Relaxed structures: RbK3Au2P2

One point defect at a time was put into RbK3Au2P2: Au-on-K antisite (site 3 of 3); Rb-on-Au antisite; Au interstitial. The perfect cell has 32 atoms. Its lattice was held, and the atoms relaxed.

A neutral Au-on-K antisite (site 3 of 3) in RbK3Au2P2 (Pm), 32-atom cell, relaxed in r2SCAN:
32
Lattice="-4.3851 -6.2587 -6.0184 4.3851 -6.2587 6.0184 -7.9085 0 5.9875" pbc="T T T"
P -4.066 -6.288 -2.636
Au -2.914 -4.664 -1.293
Au -3.038 -7.811 -1.132
Rb -6.209 -6.195 -0.039
P -2.019 -9.388 0.324
P -1.965 -3.129 0.32
K -4.937 -9.388 1.797
K -4.979 -3.129 1.789
K 1.153 -3.129 1.8
K -2.717 -6.201 1.888
K -8.938 -6.242 2.098
K -1.073 -9.388 3.338
P -5.65 -6.229 3.355
P 0.319 -6.23 3.382
K -7.685 -9.388 3.837
K -1.559 -3.129 3.84
K -7.481 -3.129 4.098
Au 1.471 -7.854 4.725
Au -4.79 -10.952 4.901
Au -4.79 -7.824 4.901
Au -4.675 -4.694 4.925
Au 1.347 -4.706 4.887
Au -4.675 -1.565 4.925
Rb -1.824 -6.322 5.979
Rb -7.8 -12.194 6.067
Rb -7.8 -6.582 6.067
P -3.692 -3.129 6.455
P -4.056 -9.388 6.554
K 1.668 -6.317 7.907
K -4.553 -6.276 8.116
Au -5.621 -9.388 8.338
P -1.265 -6.288 9.373

A neutral Au-on-K antisite (site 3 of 3) in RbK3Au2P2 (Pm), 32-atom cell, relaxed in PBEsol:
32
Lattice="-4.3651 -6.1543 -5.9792 4.3651 -6.1543 5.9792 -7.8634 0 5.9418" pbc="T T T"
P -4.059 -6.179 -2.631
Au -2.898 -4.59 -1.278
Au -3.01 -7.675 -1.133
Rb -6.174 -6.093 -0.046
P -1.99 -9.232 0.323
P -1.948 -3.077 0.334
K -4.898 -9.232 1.766
K -4.951 -3.077 1.761
K 1.155 -3.077 1.764
K -2.706 -6.096 1.886
K -8.889 -6.139 2.091
K -1.074 -9.232 3.314
P -5.626 -6.135 3.311
P 0.306 -6.129 3.349
K -7.646 -9.232 3.782
K -1.549 -3.077 3.806
K -7.456 -3.077 4.063
Au 1.467 -7.719 4.701
Au 1.355 -4.633 4.847
Au -4.76 -10.763 4.868
Au -4.76 -7.7 4.868
Au -4.647 -4.621 4.879
Au -4.647 -1.533 4.879
Rb -1.808 -6.215 5.933
Rb -7.731 -11.972 6.034
Rb -7.731 -6.491 6.034
P -3.659 -3.077 6.405
P -4.051 -9.232 6.544
K 1.659 -6.212 7.865
K -4.524 -6.169 8.07
Au -5.624 -9.232 8.31
P -1.261 -6.174 9.29

A neutral Au-on-K antisite (site 3 of 3) in RbK3Au2P2 (Pm), 32-atom cell, relaxed in r2SCAN+D3(BJ):
32
Lattice="-4.3635 -6.1518 -5.9895 4.3635 -6.1518 5.9895 -7.8155 0 5.9194" pbc="T T T"
P -4.049 -6.198 -2.645
Au -2.9 -4.591 -1.29
Au -2.999 -7.684 -1.12
Rb -6.14 -6.102 -0.048
P -1.929 -3.076 0.327
P -1.964 -9.228 0.361
K -4.892 -9.228 1.747
K -4.929 -3.076 1.736
K 1.145 -3.076 1.768
K -2.68 -6.099 1.881
K -8.838 -6.157 2.054
P -5.608 -6.123 3.29
P 0.314 -6.105 3.344
K -1.156 -9.228 3.407
K -7.591 -9.228 3.793
K -1.535 -3.076 3.785
K -7.415 -3.076 4.001
Au 1.463 -7.713 4.7
Au -4.698 -10.762 4.83
Au -4.698 -7.693 4.83
Au -4.621 -4.613 4.873
Au 1.365 -4.619 4.869
Au -4.621 -1.539 4.873
Rb -1.776 -6.202 5.941
Rb -7.7 -12.003 6
Rb -7.7 -6.452 6
P -3.619 -3.076 6.416
P -3.955 -9.228 6.504
K 1.683 -6.205 7.871
K -4.475 -6.146 8.044
Au -5.585 -9.228 8.231
P -1.244 -6.18 9.28

A neutral Rb-on-Au antisite in RbK3Au2P2 (Pm), 32-atom cell, relaxed in r2SCAN:
32
Lattice="-4.3851 -6.2587 -6.0184 4.3851 -6.2587 6.0184 -7.9085 0 5.9875" pbc="T T T"
K -6.939 -6.251 -4.039
P -3.923 -6.468 -2.822
Au -2.892 -7.736 -1.11
Rb -4.036 -4.591 -0.384
Rb -6.348 -6.69 -0.105
P -1.89 -9.358 0.354
P -1.652 -2.898 0.521
K -4.899 -9.464 1.737
K -8.881 -6.227 2.004
K -4.908 -2.84 2.059
K -2.563 -6.287 2.151
P -5.654 -6.357 3.243
P 0.513 -6.328 3.388
K -1.672 -9.235 3.606
K -1.341 -3.151 3.713
K -7.632 -9.378 3.798
K -7.681 -3.086 3.885
Au -4.604 -7.848 4.826
Au -4.683 -4.802 4.796
Au -4.6 -10.892 4.908
Au 1.543 -7.898 4.895
Au 1.483 -4.696 4.878
Au -4.792 -1.617 4.965
Rb -7.862 -6.172 5.925
Rb -7.849 -12.452 5.963
Rb -1.65 -6.239 6.009
P -3.671 -3.27 6.321
P -3.512 -9.342 6.391
K -6.625 -9.39 7.744
K -6.613 -3.101 7.761
K -4.423 -6.262 8.006
P -1.232 -6.21 9.449

A neutral Rb-on-Au antisite in RbK3Au2P2 (Pm), 32-atom cell, relaxed in PBEsol:
32
Lattice="-4.3651 -6.1543 -5.9792 4.3651 -6.1543 5.9792 -7.8634 0 5.9418" pbc="T T T"
K -6.914 -6.15 -3.99
P -3.914 -6.428 -2.825
Au -2.878 -7.649 -1.101
Rb -3.945 -4.515 -0.469
Rb -6.308 -6.529 -0.073
P -1.854 -9.218 0.379
P -1.626 -2.83 0.509
K -4.862 -9.294 1.707
K -8.85 -6.143 2.006
K -4.886 -2.823 2.013
K -2.568 -6.149 2.153
P -5.638 -6.234 3.231
P 0.49 -6.204 3.35
K -1.696 -9.066 3.589
K -1.348 -3.09 3.684
K -7.595 -9.23 3.769
K -7.634 -3.027 3.85
Au -4.589 -7.712 4.804
Au -4.653 -4.708 4.785
Au -4.59 -10.719 4.865
Au 1.544 -7.731 4.86
Au 1.481 -4.619 4.853
Au -4.737 -1.585 4.913
Rb -7.786 -12.246 5.93
Rb -7.825 -6.089 5.886
Rb -1.636 -6.133 5.969
P -3.617 -3.196 6.294
P -3.497 -9.196 6.353
K -6.587 -9.222 7.68
K -6.567 -3.083 7.672
K -4.404 -6.158 7.966
P -1.24 -6.116 9.36

A neutral Rb-on-Au antisite in RbK3Au2P2 (Pm), 32-atom cell, relaxed in r2SCAN+D3(BJ):
32
Lattice="-4.3635 -6.1518 -5.9895 4.3635 -6.1518 5.9895 -7.8155 0 5.9194" pbc="T T T"
K -6.9 -6.134 -4.025
P -3.915 -6.32 -2.828
Au -2.87 -7.585 -1.127
Rb -4.026 -4.499 -0.374
Rb -6.291 -6.576 -0.127
P -1.853 -9.18 0.351
P -1.63 -2.863 0.529
K -4.844 -9.295 1.7
K 1.283 -3.058 1.772
K -8.786 -6.131 1.975
K -4.862 -2.798 2.034
K -2.522 -6.16 2.107
P -5.595 -6.239 3.179
P 0.509 -6.22 3.345
K -1.622 -9.083 3.565
K -7.542 -9.225 3.735
K -1.336 -3.101 3.694
K -7.608 -3.062 3.824
Au -4.541 -7.714 4.775
Au -4.618 -4.717 4.757
Au 1.486 -4.607 4.844
Au -4.543 -10.711 4.854
Au 1.555 -7.761 4.865
Au -4.743 -1.594 4.924
Rb -7.761 -12.234 5.892
Rb -7.757 -6.074 5.858
Rb -1.608 -6.139 5.962
P -3.436 -9.191 6.348
P -3.607 -3.215 6.305
K -6.532 -9.246 7.662
K -4.347 -6.169 7.945
P -1.215 -6.107 9.357

A neutral Au interstitial in RbK3Au2P2 (Pm), 32-atom cell, relaxed in r2SCAN:
33
Lattice="-4.3851 -6.2587 -6.0184 4.3851 -6.2587 6.0184 -7.9085 0 5.9875" pbc="T T T"
P -3.961 -6.423 -2.658
Au -2.983 -7.964 -1.077
Au -2.887 -4.913 -1.149
Rb -6.105 -6.126 0.058
P -1.929 -9.58 0.36
P -2.127 -3.515 0.663
K -5.334 -2.202 1.519
K -4.985 -9.277 1.728
K 1.187 -9.482 1.802
K 1.145 -3.187 1.887
K -2.749 -12.397 2.016
K -8.896 -6.135 1.979
K -2.256 -7.066 2.147
Au -3.782 -4.612 2.077
P -5.473 -5.836 3.343
P 0.644 -6.623 3.454
K -7.766 -9.422 3.776
K -1.703 -2.786 3.849
K -7.79 -3.1 3.852
K -1.437 -9.667 3.987
Au -4.607 -7.599 4.73
Au 1.471 -4.876 4.839
Au -4.773 -1.27 4.822
Au -4.792 -10.713 4.854
Au 1.402 -8.15 5.102
Au -4.847 -4.295 5.063
Rb -1.829 -5.766 5.676
Rb -7.733 -6.325 5.913
Rb -7.891 -0.062 5.952
P -3.789 -9.161 6.352
P -3.78 -2.714 6.499
K -4.434 -6.202 7.934
P -1.4 -5.959 9.308

A neutral Au interstitial in RbK3Au2P2 (Pm), 32-atom cell, relaxed in PBEsol:
33
Lattice="-4.3651 -6.1543 -5.9792 4.3651 -6.1543 5.9792 -7.8634 0 5.9418" pbc="T T T"
P -3.94 -6.317 -2.644
Au -2.951 -7.836 -1.069
Au -2.88 -4.833 -1.115
Rb -6.069 -6.053 0.045
P -1.893 -9.425 0.373
P -2.111 -3.42 0.661
K -5.331 -2.178 1.522
K -4.942 -9.134 1.706
K 1.182 -9.311 1.799
K 1.154 -3.121 1.857
K -2.742 -12.206 2.016
K -8.85 -6.041 1.963
Au -3.764 -4.538 2.033
K -2.236 -6.953 2.138
P -5.458 -5.756 3.275
P 0.623 -6.483 3.402
K -7.72 -9.256 3.744
K -7.766 -3.034 3.824
K -1.67 -2.774 3.817
K -1.432 -9.512 3.978
Au -4.595 -7.47 4.699
Au -4.763 -10.537 4.826
Au 1.462 -4.785 4.814
Au -4.751 -1.254 4.795
Au -4.801 -4.23 4.977
Au 1.389 -7.985 5.055
Rb -1.811 -5.692 5.649
Rb -7.679 -6.205 5.864
Rb -7.839 -0.036 5.923
P -3.771 -9.001 6.326
P -3.739 -2.692 6.447
K -4.413 -6.084 7.884
P -1.404 -5.864 9.245

A neutral Au interstitial in RbK3Au2P2 (Pm), 32-atom cell, relaxed in r2SCAN+D3(BJ):
33
Lattice="-4.3635 -6.1518 -5.9895 4.3635 -6.1518 5.9895 -7.8155 0 5.9194" pbc="T T T"
P -3.927 -6.318 -2.654
Au -2.851 -4.807 -1.151
Au -2.943 -7.834 -1.06
Rb -6.054 -6.028 0.018
P -1.878 -9.432 0.39
P -2.075 -3.4 0.645
K -5.27 -2.149 1.461
K -4.931 -9.118 1.685
K 1.186 -9.321 1.777
K -8.785 -6.014 1.948
K 1.148 -3.142 1.862
K -2.708 -12.236 2.021
Au -3.74 -4.525 2.022
K -2.269 -6.975 2.184
P -5.454 -5.749 3.262
P 0.598 -6.465 3.391
K -7.673 -9.224 3.731
K -7.699 -3.021 3.779
K -1.627 -2.802 3.824
K -1.411 -9.526 3.931
Au -4.574 -7.469 4.687
Au -4.733 -10.528 4.811
Au 1.467 -4.785 4.824
Au -4.708 -1.262 4.77
Au 1.393 -7.969 5.037
Au -4.794 -4.242 4.991
Rb -1.801 -5.68 5.671
Rb -7.669 -6.212 5.863
Rb -7.795 -0.084 5.903
P -3.712 -8.997 6.314
P -3.702 -2.695 6.445
K -4.38 -6.066 7.882
P -1.379 -5.858 9.233
